Relaxed structures: Na5H4F

One point defect at a time was put into Na5H4F: Na vacancy (site 3 of 3); H interstitial; Na interstitial. The perfect cell has 30 atoms. Its lattice was held, and the atoms relaxed.

Na5H4F (R-3m), relaxed in r2SCAN:
{"group": "R-3m", "cell": {"a": 3.355, "c": 41.094}, "sites": [["F", "3b", 0, 0, 0.5], ["H", "6c", 0, 0, 0.1013], ["H", "6c", 0, 0, 0.2996], ["Na", "3a", 0, 0, 0], ["Na", "6c", 0, 0, 0.1984], ["Na", "6c", 0, 0, 0.4009]]}

Na5H4F (R-3m), relaxed in r2SCAN+D4:
{"group": "R-3m", "cell": {"a": 3.345, "c": 40.993}, "sites": [["F", "3b", 0, 0, 0.5], ["H", "6c", 0, 0, 0.1013], ["H", "6c", 0, 0, 0.2996], ["Na", "3a", 0, 0, 0], ["Na", "6c", 0, 0, 0.1985], ["Na", "6c", 0, 0, 0.4008]]}

A neutral Na vacancy (site 3 of 3) in Na5H4F (R-3m), 30-atom cell, spin-polarized, relaxed in r2SCAN:
29
Lattice="-5.0322 2.9053 0 5.0322 2.9053 0 -1.6774 -0.9685 -13.6979" pbc="T T T"
Na -1.677 -0.916 -13.681
Na -3.31 1.911 -13.681
Na -0.045 1.911 -13.681
H -4.898 2.828 -12.399
H 1.544 2.828 -12.399
H -1.677 3.06 -12.399
Na 1.678 0.968 -10.925
Na 0 3.874 -10.925
H -3.486 2.012 -9.46
H 0.13 2.012 -9.46
H -1.678 4.691 -9.46
Na -0.034 0.019 -8.155
Na -1.678 2.867 -8.155
Na 1.711 2.924 -8.155
F -1.678 0.968 -6.847
F 1.678 0.968 -6.827
F 0 3.874 -6.827
Na -3.36 1.94 -5.545
Na 0.006 1.94 -5.546
Na -1.677 4.836 -5.545
H -0.003 0.005 -4.155
H -1.674 2.901 -4.155
H 1.677 2.905 -4.155
Na -1.682 0.966 -2.782
Na -3.35 3.871 -2.782
Na 0 3.879 -2.782
H -3.356 1.937 -1.412
H 0 1.937 -1.379
H -1.678 4.842 -1.412

A neutral Na vacancy (site 3 of 3) in Na5H4F (R-3m), 30-atom cell, spin-polarized, relaxed in PBEsol:
29
Lattice="-5.0412 2.9105 0 5.0412 2.9105 0 -1.6804 -0.9702 -13.7163" pbc="T T T"
Na -1.679 -0.915 -13.686
Na -3.313 1.914 -13.686
Na -0.046 1.914 -13.686
H -4.902 2.832 -12.422
H 1.543 2.831 -12.422
H -1.679 3.071 -12.422
Na 1.681 0.97 -10.944
Na 0 3.881 -10.944
H -3.496 2.018 -9.489
H 0.134 2.017 -9.49
H -1.681 4.695 -9.489
Na -0.035 0.019 -8.186
Na -1.681 2.871 -8.186
Na 1.713 2.929 -8.186
F -1.682 0.97 -6.862
F 1.679 0.969 -6.837
F -0.001 3.88 -6.837
Na -3.369 1.944 -5.549
Na 0.006 1.944 -5.548
Na -1.681 4.842 -5.549
H -0.003 0.004 -4.146
H -1.678 2.906 -4.146
H 1.679 2.91 -4.147
Na -1.685 0.968 -2.777
Na -3.356 3.879 -2.774
Na 0.001 3.886 -2.774
H -3.359 1.941 -1.408
H 0.001 1.941 -1.373
H 3.362 1.941 -1.408

A neutral Na vacancy (site 3 of 3) in Na5H4F (R-3m), 30-atom cell, spin-polarized, relaxed in r2SCAN+D4:
29
Lattice="-5.0179 2.8971 0 5.0179 2.8971 0 -1.6726 -0.9657 -13.6643" pbc="T T T"
Na -1.672 -0.913 -13.644
Na -3.3 1.906 -13.644
Na -0.045 1.906 -13.644
H -4.886 2.821 -12.368
H 1.541 2.821 -12.368
H -1.672 3.049 -12.368
Na 1.673 0.966 -10.9
Na 0 3.863 -10.9
H -3.474 2.005 -9.442
H 0.128 2.005 -9.442
H -1.673 4.68 -9.442
Na -0.034 0.02 -8.141
Na -1.673 2.858 -8.141
Na 1.706 2.917 -8.141
F -1.673 0.966 -6.832
F 1.673 0.966 -6.814
F 0 3.863 -6.814
Na -3.351 1.935 -5.53
Na 0.006 1.935 -5.53
Na -1.673 4.821 -5.53
H -0.003 0.005 -4.144
H -1.67 2.892 -4.144
H 1.673 2.897 -4.144
Na -1.678 0.963 -2.77
Na -3.341 3.86 -2.771
Na 0 3.868 -2.771
H -3.346 1.932 -1.405
H 0 1.931 -1.373
H -1.673 4.827 -1.405

A neutral H interstitial in Na5H4F (R-3m), 30-atom cell, spin-polarized, relaxed in r2SCAN:
31
Lattice="-5.0322 2.9053 0 5.0322 2.9053 0 -1.6774 -0.9685 -13.6979" pbc="T T T"
Na -0.055 1.798 -13.615
Na -3.266 2.048 -13.614
H -5.033 2.882 -12.288
H -1.661 2.911 -12.287
H 1.682 2.898 -12.219
Na -1.683 0.954 -10.879
Na 1.682 0.975 -10.878
Na -0.004 3.872 -10.929
H -3.36 1.941 -9.539
H -0.01 1.932 -9.536
H -1.674 4.836 -9.527
Na -5.036 2.9 -8.172
Na -1.683 2.903 -8.176
Na 1.669 2.909 -8.178
F -1.69 0.97 -6.888
F 1.673 0.968 -6.887
F -0.004 3.87 -6.885
Na -3.365 1.938 -5.573
Na -0.004 1.94 -5.609
Na 3.345 1.931 -5.609
H -0.018 0.006 -4.271
H -1.688 2.894 -4.218
H 1.678 2.913 -4.218
Na -1.586 0.91 -2.921
Na 1.652 1.026 -2.841
Na -0.067 3.86 -2.841
H 0.038 2.03 -1.423
H -1.744 4.757 -1.423
H -2.942 1.696 -1.223
H -2.238 1.289 -0.929
Na 4.913 2.97 -0.017

A neutral H interstitial in Na5H4F (R-3m), 30-atom cell, spin-polarized, relaxed in PBEsol:
31
Lattice="-5.0412 2.9105 0 5.0412 2.9105 0 -1.6804 -0.9702 -13.7163" pbc="T T T"
Na -0.08 1.796 -13.627
Na -3.28 2.074 -13.627
H -5.051 2.892 -12.3
H -1.673 2.921 -12.3
H 1.672 2.911 -12.266
Na -0.011 3.883 -10.952
Na -1.698 0.96 -10.902
Na 1.676 0.984 -10.902
H -3.375 1.947 -9.569
H -0.017 1.942 -9.565
H 3.355 1.939 -9.557
Na -0.01 -0.001 -8.2
Na -1.692 2.911 -8.203
Na 1.666 2.919 -8.203
F -1.696 0.975 -6.903
F 1.671 0.972 -6.904
F -0.009 3.881 -6.901
Na -3.376 1.946 -5.576
Na -0.005 1.947 -5.614
Na 3.347 1.935 -5.614
H -0.012 0.003 -4.258
H -1.695 2.904 -4.222
H 1.676 2.92 -4.221
Na -1.596 0.917 -2.945
Na 1.647 1.032 -2.835
Na -0.074 3.873 -2.835
H 0.001 2.035 -1.413
H -1.763 4.795 -1.413
H -2.834 1.63 -1.176
H -2.138 1.228 -0.89
Na 4.942 2.963 -0.004

A neutral Na interstitial in Na5H4F (R-3m), 30-atom cell, spin-polarized, relaxed in r2SCAN:
31
Lattice="-5.0322 2.9053 0 5.0322 2.9053 0 -1.6774 -0.9685 -13.6979" pbc="T T T"
Na -0.104 1.877 -13.329
Na -3.353 2.072 -13.329
Na -1.559 4.776 -13.329
H 1.677 2.905 -12.158
H -5.024 2.905 -11.992
H -1.673 2.912 -11.992
Na -1.689 0.962 -10.786
Na 1.679 0.983 -10.752
Na 0.013 3.868 -10.752
H -3.336 1.916 -9.474
H -0.009 1.932 -9.474
H 3.346 1.963 -9.474
Na -0.028 0.015 -8.214
Na -1.679 2.873 -8.214
Na 1.704 2.921 -8.199
F 1.673 0.966 -7.044
F -0.004 3.872 -7.044
F -1.68 0.967 -6.765
Na -3.509 2.024 -5.766
Na 0.145 2.021 -5.763
Na -1.68 4.665 -5.766
H -4.931 2.829 -4.375
H 1.559 2.837 -4.371
H -1.693 3.031 -4.375
Na -1.685 0.964 -4.142
Na 1.675 0.968 -2.694
Na -0.001 3.872 -2.694
Na -1.668 0.974 -1.512
H -3.432 1.997 -0.98
H 0.093 1.99 -0.968
H -1.664 4.745 -0.98

A neutral Na interstitial in Na5H4F (R-3m), 30-atom cell, spin-polarized, relaxed in PBEsol:
31
Lattice="-5.0412 2.9105 0 5.0412 2.9105 0 -1.6804 -0.9702 -13.7163" pbc="T T T"
Na -0.233 1.806 -13.392
Na -3.359 2.223 -13.386
Na -1.435 4.711 -13.386
H 1.684 2.912 -12.414
H -5.036 2.913 -12.065
H -1.676 2.914 -12.065
Na -1.7 0.959 -10.805
Na 1.68 0.992 -10.78
Na 0.019 3.87 -10.78
H -3.351 1.918 -9.523
H 0.002 1.942 -9.522
H 3.346 1.96 -9.523
Na -0.023 0.01 -8.202
Na -1.683 2.885 -8.202
Na 1.699 2.921 -8.182
F -3.365 3.876 -6.987
F -0.006 3.88 -6.987
F -1.682 0.969 -6.826
Na -3.464 1.996 -5.7
Na 0.092 1.994 -5.698
Na -1.684 4.733 -5.7
H -4.963 2.858 -4.296
H 1.591 2.859 -4.303
H -1.687 3.005 -4.296
Na -1.688 0.966 -3.727
Na 1.681 0.971 -2.724
Na 0.001 3.88 -2.724
H -3.471 2.014 -1.223
H 0.127 2.013 -1.226
H -1.671 4.718 -1.223
Na -1.669 0.976 -1.145

A neutral Na interstitial in Na5H4F (R-3m), 30-atom cell, spin-polarized, relaxed in r2SCAN+D4:
31
Lattice="-5.0179 2.8971 0 5.0179 2.8971 0 -1.6726 -0.9657 -13.6643" pbc="T T T"
Na -0.106 1.87 -13.299
Na -3.341 2.07 -13.298
Na -1.551 4.763 -13.298
H 1.672 2.897 -12.136
H -5.009 2.898 -11.964
H -1.668 2.905 -11.964
Na -1.684 0.959 -10.762
Na 1.675 0.981 -10.728
Na 0.014 3.857 -10.728
H -3.327 1.911 -9.454
H -0.008 1.927 -9.454
H 3.336 1.957 -9.454
Na -0.029 0.015 -8.195
Na -1.674 2.864 -8.195
Na 1.699 2.913 -8.18
F -3.349 3.859 -7.026
F -0.005 3.861 -7.026
F -1.675 0.964 -6.751
Na -3.498 2.017 -5.746
Na 0.143 2.014 -5.745
Na -1.675 4.653 -5.746
H -4.915 2.824 -4.359
H 1.555 2.829 -4.358
H -1.685 3.022 -4.359
Na -1.68 0.961 -4.118
Na 1.67 0.965 -2.686
Na -0.002 3.861 -2.686
Na -1.664 0.97 -1.499
H -3.428 1.987 -0.983
H 0.094 1.985 -0.971
H -1.666 4.729 -0.983
